Relaxed structures: CeP2

Films of CeP2 with (010) faces were cut to different thicknesses. Each has the bulk's composition, and bare surfaces. The in-plane lattice was held at the bulk's, and all atoms relaxed.

CeP2 (P21/c), spin-polarized, relaxed in PBEsol (GPAW):
{"group": "P2_1/c", "cell": {"a": 4.004, "b": 6.203, "c": 9.888, "beta": 107.16}, "sites": [["Ce", "4e", 0.0822, 0.6776, 0.8659], ["P", "4e", 0.2936, 0.1335, 0.9459], ["P", "4e", 0.4635, 0.6495, 0.1786]]}

The (010) surface of CeP2 (P21/c), 6.2 Å film, spin-polarized, relaxed in PBEsol (GPAW):
12
Lattice="4.0042 0.0011 0 -1.0903 9.448 0 0 0 17.5219" pbc="T T F"
P 2.534 1.544 6.529
P 2.756 5.414 6.847
Ce 2.238 8.268 6.832
Ce 0.672 3.426 7.668
P 1.295 0.505 7.984
P 0.175 6.632 7.969
P 1.619 8.944 9.538
P 2.739 2.818 9.552
Ce 2.242 6.023 9.854
Ce 0.676 1.181 10.69
P 0.158 4.035 10.675
P 0.38 7.905 10.993
